Magnetic moments of La4FeSb9 (C2/m)

The starting structure is that of Pr4MnSb9 (C2/m), with Mn replaced by Fe, and Pr replaced by La.

Method
VASP relaxed the atoms and the lattice in PBE, with PBE PAW potentials (Fe_pv, Sb, La), a 520 eV cutoff, Gaussian smearing of 0.1 eV and 6×6×2 k-points along the computed cell's own vectors. The spins are collinear and spin–orbit coupling is left out, so no moment has an orbital part. An atom's moment is the part within a sphere round it, so the atoms' moments needn't add up to the cell's. In a test, such moments on V to Ni lay typically 0.2 to 0.4 μB from measured ordered moments. In a test, a search of spin orders like the one below ended with antiparallel spins for three in four known antiferromagnets, and with parallel ones for seven in eight ferromagnets.

Computing times, on virtual CPUs of a shared server
Method | k-points | Work | Runs | Total CPU time
PBE (VASP) | 6×6×2 | 1 cell of 28 atoms, relaxed | 7 | 35 h
A total includes any relaxation, mostly from another method's geometry, and further runs for band edges, spin states, other properties or references, whose cells and meshes can differ.

The PBE formation energy is against the pure elements, each relaxed by the same method, and has no fitted corrections. In a test on known compounds, such values lay typically 0.05 eV per atom from measured enthalpies, and over 0.18 in one case of ten. It doesn't show whether the crystal is stable against other compounds.

Structure
The crystal is monoclinic (C2/m). Its 28-atom cell in JSON:
{"lattice_angstrom": [[0.0, -4.2583, 0.0], [-12.2769, 2.1292, -0.028], [2.1507, 0.0, -15.6291]], "species": ["Fe", "Fe", "Sb", "Sb", "Sb", "Sb", "Sb", "Sb", "Sb", "Sb", "Sb", "Sb", "Sb", "Sb", "Sb", "Sb", "Sb", "Sb", "Sb", "Sb", "La", "La", "La", "La", "La", "La", "La", "La"], "fractional": [[0.2725, 0.5449, 0.1254], [0.7275, 0.4551, 0.8746], [0.0721, 0.1441, 0.6131], [0.9279, 0.8559, 0.3869], [0.5, 0.0, 0.5], [0.1923, 0.3847, 0.3315], [0.8077, 0.6153, 0.6685], [0.4083, 0.8167, 0.0206], [0.5917, 0.1833, 0.9794], [0.0, 0.0, 0.0], [0.3558, 0.7117, 0.2673], [0.6442, 0.2883, 0.7327], [0.3339, 0.6679, 0.5451], [0.6661, 0.3321, 0.4549], [0.7214, 0.4428, 0.1879], [0.2786, 0.5572, 0.8121], [0.8007, 0.6015, 0.0273], [0.1993, 0.3985, 0.9727], [0.5399, 0.0799, 0.2327], [0.4601, 0.9201, 0.7673], [0.0652, 0.1303, 0.3899], [0.9348, 0.8697, 0.6101], [0.0609, 0.1219, 0.8211], [0.9391, 0.8781, 0.1789], [0.1146, 0.2292, 0.138], [0.8854, 0.7708, 0.862], [0.2055, 0.411, 0.6136], [0.7945, 0.589, 0.3864]]}

Spin moments in μB, in the same order of atoms:
PBE: 2.60 −2.61 −0.01 0.01 0.00 0.01 −0.01 0.00 0.00 0.00 −0.01 0.01 −0.01 0.01 0.00 0.00 −0.02 0.02 0.00 0.00 0.00 0.00 0.01 −0.01 0.00 0.00 −0.01 0.01

Results
Net spin moment of the 28-atom cell: PBE gives 0.00 μB
Formation energy: PBE gives −0.706 eV/atom
Volume: PBE gives 29.19 Å³ per atom

In PBE the state given has antiparallel spins that cancel, and no gap or one of under 0.1 eV. Its spins started with sizes of 3 μB on Fe. The crystal was first relaxed from a start with parallel spins, and one other pattern of signs was then tried at that geometry. That lay 23 meV per atom of Fe below the first state, so it was relaxed in its turn and is the one given. The first had parallel spins, with a net moment of 5.25 μB for this cell. An order that wasn't tried may lie lower. The relaxation kept the symmetry of the atoms and their starting spins. Any distortions of under 0.02 Å were then averaged out.